Crystal record: TeSMoO9 (Amm2)

This crystal was built from W2MoO9 (Cmmm; itself made from WO3 by substitution) by replacing 50% of the W by Te in an ordered pattern, then replacing W by Cr, then replacing Cr by S.

Structure relaxed by PBE in the program VASP.

Computing times, on virtual CPUs of a shared server
Method | k-points | One run
PBE (VASP) | 6×6×8 | 3.3 min on 4 CPUs
r2SCAN (VASP) | 6×6×8 | 5.2 min on 8 CPUs
One run is the wall time to compute the 12-atom cell from scratch, at fixed geometry with those k-points, plus any analysis of its bands, orbitals and charges, which differs between methods.

The cell's proportions changed by 72% as it relaxed. A machine-learned potential finds that this structure, once disturbed, distorts and gains at least 141 meV per atom. Spin-orbit coupling is left out of the properties listed below, though the crystal holds Te. The formation energy's elemental references include the S8 molecule.

Property | PBE
Band gap (eV) | 0.23
Formation energy (eV/atom) | −0.949
Volume per atom (Å³) | 18.89

The machine-learned potential SevenNet-l3i5 has no result, as it relaxes the crystal to another structure.

The crystal is orthorhombic, Amm2 (No. 38), with a = 3.133 Å, b = 8.120 Å, c = 17.815 Å. Its sites are O 4d (0, 0.157, 0.2470), 4d (0, 0.306, 0.4149), 2b (1/2, 0, 0.7990), 4d (0, 0.334, 0.0799), 2b (1/2, 0, 0.4633), 2b (1/2, 0, 0.1549); Mo 2a (0, 0, 0.5217); Te 2a (0, 0, 0.8671); S 2a (0, 0, 0.2104). Te has 4 O at 1.79 to 1.98 Å; Mo has 4 O at 1.70 to 1.88 Å; S has 4 O at 1.43 to 1.85 Å.